Tetragonal SrCaZnN2 from first principles

The starting structure is a calculated one from the Open Quantum Materials Database.

HSE06: hybrid DFT (VASP), gave the structure
r2SCAN: meta-GGA DFT (VASP), relaxed for itself

Computing times, on virtual CPUs of a shared Intel Xeon server
Method | k-points | One run
HSE06 (VASP) | 4×4×4 | not given
r2SCAN (VASP) | 10×10×10 | not given
MS1 (VASP) | 10×10×10 | not given
GLLB-SC (GPAW) | 10×10×10 | 9 min on 2 CPUs
N12-SX (VASP) | 6×6×6 | not given
One run is the wall time to compute the 5-atom cell from scratch, at fixed geometry with those k-points, plus any analysis of its bands, orbitals and charges, which differs between methods. Semilocal runs correct the energies, forces and stresses of HSE06 (VASP) for a coarse k-mesh, and a single run's time leaves them out.

A mobility here is the drift mobility that phonons alone allow, with no impurities, defects or alloy disorder; a Hall mobility can be 0.6 to 2 times that. It is from the Boltzmann equation at its own method's geometry, with bands fitted to a separate HSE06 run and spin–orbit coupling added. The phonons and couplings are PBEsol's, as the program for them takes no meta-GGA. The phonons are adjusted to match the speeds of sound and zone-centre vibrations of that method, and PBEsol's permittivity is lowered by a rule tuned to measured ones. In tests with r2SCAN the mobility was 0.7 to 1.2 times the highest measured one for the purest crystals (Si, Ge, GaAs and InP). Across 33 crystals this ratio was typically 1.3, as it was with PBEsol, and between 0.8 and 5 in four cases out of five. A change of under about 10% can be numerical. The HSE06 k-mesh is coarse, which can put its gap about 0.05 eV off.

The crystal is tetragonal, I4mm (No. 107), with a = 3.732 Å, c = 12.730 Å. Its sites are N 2a (0, 0, 0.4860), 2a (0, 0, 0.1982); Ca 2a (0, 0, 0.6768); Zn 2a (0, 0, 0.3418); Sr 2a (0, 0, 0.0016).

At 0 K, PBEsol in the program Quantum ESPRESSO finds no imaginary vibration at the zone centre.

Band gap (eV): HSE06 gives 1.70, r2SCAN gives 1.10
Formation energy (eV/atom): HSE06 gives −0.593, r2SCAN gives −0.786
Volume per atom (Å³): HSE06 gives 17.73, r2SCAN gives 17.69
Electron mobility at 300 K (mean over directions), in cm²/(V s): r2SCAN gives 89.7

In HSE06 the gap is nearly direct; the valence edge is mainly N p. GLLB-SC in the program GPAW disagrees on the band gap, giving 2.32 eV.